Relaxed structures: Sn7C

A uniaxial stress strained Sn7C along [001]. Positive strain is tensile. The atoms and the rest of the lattice relaxed, so that the only stress is the imposed one.

Sn7C (Pmm2), -0.75% uniaxial strain along [001], relaxed in r2SCAN (our DFT code):
{"group": "Pmm2", "cell": {"a": 4.356, "b": 8.822, "c": 6.146}, "sites": [["C", "1b", 0, 0.5, 0.0083], ["Sn", "1a", 0, 0, 0.0003], ["Sn", "1c", 0.5, 0, 0.713], ["Sn", "1d", 0.5, 0.5, 0.8348], ["Sn", "2g", 0, 0.2938, 0.218], ["Sn", "2h", 0.5, 0.2779, 0.5038]]}

Sn7C (Pmm2), -0.75% uniaxial strain along [001], relaxed in PBEsol (our DFT code):
{"group": "Pmm2", "cell": {"a": 4.321, "b": 8.758, "c": 6.139}, "sites": [["C", "1b", 0, 0.5, 0.0065], ["Sn", "1a", 0, 0, 0], ["Sn", "1c", 0.5, 0, 0.7095], ["Sn", "1d", 0.5, 0.5, 0.841], ["Sn", "2g", 0, 0.294, 0.2169], ["Sn", "2h", 0.5, 0.2809, 0.5046]]}

Sn7C (Pmm2), -0.75% uniaxial strain along [001], relaxed in HSE06 (our DFT code):
{"group": "Pmm2", "cell": {"a": 4.326, "b": 8.805, "c": 6.138}, "sites": [["C", "1b", 0, 0.5, 0.0087], ["Sn", "1a", 0, 0, 0.0011], ["Sn", "1c", 0.5, 0, 0.7111], ["Sn", "1d", 0.5, 0.5, 0.8356], ["Sn", "2g", 0, 0.2941, 0.2171], ["Sn", "2h", 0.5, 0.2782, 0.5046]]}

Sn7C (Pmm2), +0.75% uniaxial strain along [001], relaxed in r2SCAN (our DFT code):
{"group": "Pmm2", "cell": {"a": 4.333, "b": 8.782, "c": 6.238}, "sites": [["C", "1b", 0, 0.5, 0.0093], ["Sn", "1a", 0, 0, 0.9991], ["Sn", "1c", 0.5, 0, 0.7127], ["Sn", "1d", 0.5, 0.5, 0.8348], ["Sn", "2g", 0, 0.2934, 0.2182], ["Sn", "2h", 0.5, 0.2787, 0.5039]]}

Sn7C (Pmm2), +0.75% uniaxial strain along [001], relaxed in PBEsol (our DFT code):
{"group": "Pmm2", "cell": {"a": 4.292, "b": 8.719, "c": 6.232}, "sites": [["C", "1b", 0, 0.5, 0.0073], ["Sn", "1a", 0, 0, 0.999], ["Sn", "1c", 0.5, 0, 0.7088], ["Sn", "1d", 0.5, 0.5, 0.841], ["Sn", "2g", 0, 0.2938, 0.217], ["Sn", "2h", 0.5, 0.282, 0.5049]]}

Sn7C (Pmm2), +0.75% uniaxial strain along [001], relaxed in HSE06 (our DFT code):
{"group": "Pmm2", "cell": {"a": 4.307, "b": 8.763, "c": 6.231}, "sites": [["C", "1b", 0, 0.5, 0.0096], ["Sn", "1a", 0, 0, 0.9999], ["Sn", "1c", 0.5, 0, 0.7112], ["Sn", "1d", 0.5, 0.5, 0.8352], ["Sn", "2g", 0, 0.2938, 0.2175], ["Sn", "2h", 0.5, 0.2787, 0.5045]]}

Sn7C (Pmm2), +1.5% uniaxial strain along [001], relaxed in r2SCAN (our DFT code):
{"group": "Pmm2", "cell": {"a": 4.321, "b": 8.762, "c": 6.285}, "sites": [["C", "1b", 0, 0.5, 0.0097], ["Sn", "1a", 0, 0, 0.9985], ["Sn", "1c", 0.5, 0, 0.7125], ["Sn", "1d", 0.5, 0.5, 0.8349], ["Sn", "2g", 0, 0.2933, 0.2183], ["Sn", "2h", 0.5, 0.2791, 0.5039]]}

Sn7C (Pmm2), +1.5% uniaxial strain along [001], relaxed in PBEsol (our DFT code):
{"group": "Pmm2", "cell": {"a": 4.278, "b": 8.701, "c": 6.279}, "sites": [["C", "1b", 0, 0.5, 0.0078], ["Sn", "1a", 0, 0, 0.9985], ["Sn", "1c", 0.5, 0, 0.7084], ["Sn", "1d", 0.5, 0.5, 0.841], ["Sn", "2g", 0, 0.2937, 0.217], ["Sn", "2h", 0.5, 0.2825, 0.5051]]}

Sn7C (Pmm2), +1.5% uniaxial strain along [001], relaxed in HSE06 (our DFT code):
{"group": "Pmm2", "cell": {"a": 4.298, "b": 8.743, "c": 6.277}, "sites": [["C", "1b", 0, 0.5, 0.0101], ["Sn", "1a", 0, 0, 0.9993], ["Sn", "1c", 0.5, 0, 0.7113], ["Sn", "1d", 0.5, 0.5, 0.8351], ["Sn", "2g", 0, 0.2937, 0.2177], ["Sn", "2h", 0.5, 0.279, 0.5045]]}

Sn7C (Pmm2), +1.5% uniaxial strain along [001], relaxed in LDA (CP2K):
{"group": "Pmm2", "cell": {"a": 4.224, "b": 8.567, "c": 6.138}, "sites": [["C", "1b", 0, 0.5, 0.0103], ["Sn", "1a", 0, 0, 0.9982], ["Sn", "1c", 0.5, 0, 0.7126], ["Sn", "1d", 0.5, 0.5, 0.833], ["Sn", "2g", 0, 0.2923, 0.2193], ["Sn", "2h", 0.5, 0.2788, 0.5037]]}

Sn7C (Pmm2), +1.5% uniaxial strain along [001], other dimensions held, relaxed in r2SCAN (our DFT code):
{"group": "Pmm2", "cell": {"a": 4.345, "b": 8.801, "c": 6.285}, "sites": [["C", "1b", 0, 0.5, 0.01], ["Sn", "1a", 0, 0, 0.9984], ["Sn", "1c", 0.5, 0, 0.7131], ["Sn", "1d", 0.5, 0.5, 0.8343], ["Sn", "2g", 0, 0.2936, 0.2185], ["Sn", "2h", 0.5, 0.2786, 0.5037]]}

Sn7C (Pmm2), +1.5% uniaxial strain along [001], other dimensions held, relaxed in PBEsol (our DFT code):
{"group": "Pmm2", "cell": {"a": 4.306, "b": 8.738, "c": 6.279}, "sites": [["C", "1b", 0, 0.5, 0.008], ["Sn", "1a", 0, 0, 0.9984], ["Sn", "1c", 0.5, 0, 0.7093], ["Sn", "1d", 0.5, 0.5, 0.8405], ["Sn", "2g", 0, 0.294, 0.2172], ["Sn", "2h", 0.5, 0.2819, 0.5046]]}

Sn7C (Pmm2), +1.5% uniaxial strain along [001], other dimensions held, relaxed in HSE06 (our DFT code):
{"group": "Pmm2", "cell": {"a": 4.317, "b": 8.786, "c": 6.277}, "sites": [["C", "1b", 0, 0.5, 0.0106], ["Sn", "1a", 0, 0, 0.9991], ["Sn", "1c", 0.5, 0, 0.7114], ["Sn", "1d", 0.5, 0.5, 0.8348], ["Sn", "2g", 0, 0.2939, 0.2177], ["Sn", "2h", 0.5, 0.2787, 0.5044]]}
